Orthorhombic Ta2VCN2 from first principles

The starting structure is that of TaN (P-62m), with 1/3 of the Ta replaced by V and 1/3 of the N replaced by C in one ordered arrangement.

Method
We optimised the atoms and lattice with plane-wave r2SCAN in our DFT code, keeping the symmetry. For comparison we relaxed it with the hybrid HSE06 (our DFT code).

Computing times, on virtual CPUs of a shared AMD EPYC server
Method | k-points | One run
r2SCAN (our DFT code) | 6×8×8 | 1.9 min on 1 CPU
r2SCAN-L (VASP) | 6×8×8 | not given
r2SCAN+rVV10 (our DFT code) | 6×8×8 | 2.1 min on 2 CPUs
HSE06 (our DFT code) | 6×8×8 | 97 s on 8 CPUs
HISS+SOC (our DFT code) | 6×8×8 | 8 min on 16 CPUs
PBEsol+DMFT (w2dynamics) | 8×8×6 | not given
One run is the wall time to compute the 12-atom cell from scratch, at fixed geometry with those k-points, plus any analysis of its bands, orbitals and charges, which differs between methods. DMFT's k-points and times are for primitive cells, which can have fewer atoms, and one run covers its bands and all the iterations of its loop.

The formation energy's elemental references include diamond-cubic C. The resistivity is only the part that phonons cause in a perfect, ordered crystal, by the Boltzmann equation with harmonic phonons and no thermal expansion. In tests, half of 74 compounds measured 1.1 to 2 times r2SCAN's value, or 1.2 to 2.1 times PBEsol's, in part from their defects. A quarter measured more, carbides often several times as much, and a few about a third less than was computed. Spin-orbit coupling is left out, and can matter with Ta: in tests with Ta, W, Re, Ir and Pt, leaving it out put the resistivity 4 to 36% low. The mean over directions is the inverse of the mean conductivity, and is near a polycrystal's value. HSE06 tends to make a metal's bands too wide and its moments too large, so a GGA is often nearer to measurement.

Structure
data_Ta2VCN2
_symmetry_space_group_name_H-M 'Ama2'
_symmetry_Int_Tables_number 40
_cell_length_a 5.681
_cell_length_b 9.051
_cell_length_c 5.098
_cell_angle_alpha 90
_cell_angle_beta 90
_cell_angle_gamma 90
loop_
_atom_site_label
_atom_site_fract_x
_atom_site_fract_y
_atom_site_fract_z
C1 0 0 0.6038
N1 0.0007 0.1971 0.1944
V1 0.25 0.1622 0.5
Ta1 0 0 0.0092
Ta2 0.75 0.1686 0.4982

Properties
Method | Formation energy (eV/atom) | Volume per atom (Å³) | Resistivity from phonons at 300 K (mean over directions), in μΩ cm
r2SCAN | −0.920 | 10.92 | 35.4
HSE06 | −0.864 | 10.79 | n/a

It has no band gap in r2SCAN, and the states at the Fermi level are mainly V d and Ta d. It has none in HSE06 or HISS+SOC either. Dynamical mean-field theory (PBEsol+DMFT in w2dynamics; U = 5.8 eV and J = 0.64 eV on V d; a static U of 6 eV on N p) describes the paramagnet at 600 K. Such results depend on U and J, and some true Mott insulators stay metals. The paramagnet is a Fermi liquid. It has a mass enhancement of 1.1 and no large unscreened d moment.

Stability
At 0 K, r2SCAN finds no imaginary vibration in a supercell of 96 atoms.